Relaxed structures: CuRhO2

One point defect at a time was put into strained CuRhO2: O vacancy; Cu vacancy. The perfect cell has 28 atoms. Its lattice was held, and the atoms relaxed.

CuRhO2 (R-3m), under +3% of biaxial strain in the (0001) plane, relaxed in PBEsol (VASP):
{"group": "R-3m", "cell": {"a": 3.163, "c": 16.55}, "sites": [["Cu", "3a", 0, 0, 0], ["O", "6c", 0, 0, 0.1099], ["Rh", "3b", 0, 0, 0.5]]}

A neutral O vacancy in CuRhO2 (R-3m), under +3% of biaxial strain in the (0001) plane, 28-atom cell, relaxed in PBEsol (VASP):
{"group": "R3", "cell": {"a": 8.368, "c": 16.55}, "sites": [["Cu", "3a", 0, 0, 0.0253], ["Cu", "9b", 0.0407, 0.2313, 0.6667], ["Cu", "9b", 0.1499, 0.7073, 0.9975], ["O", "3a", 0, 0, 0.9005], ["O", "9b", 0.0426, 0.2363, 0.5563], ["O", "9b", 0.0478, 0.2338, 0.7774], ["O", "9b", 0.1384, 0.7076, 0.1078], ["O", "9b", 0.1486, 0.7134, 0.8862], ["Rh", "3a", 0, 0, 0.4989], ["Rh", "9b", 0.0463, 0.227, 0.161], ["Rh", "9b", 0.146, 0.7157, 0.5022]]}

A neutral Cu vacancy in CuRhO2 (R-3m), under +3% of biaxial strain in the (0001) plane, 28-atom cell, spin-polarized, relaxed in PBEsol (VASP):
{"group": "R-3", "cell": {"a": 8.368, "c": 16.55}, "sites": [["Cu", "18f", 0.038, 0.2198, 0.6662], ["O", "6c", 0, 0, 0.1136], ["O", "18f", 0.0472, 0.2381, 0.5564], ["O", "18f", 0.0478, 0.2372, 0.7763], ["Rh", "3b", 0, 0, 0.5], ["Rh", "18f", 0.0476, 0.2356, 0.1658]]}
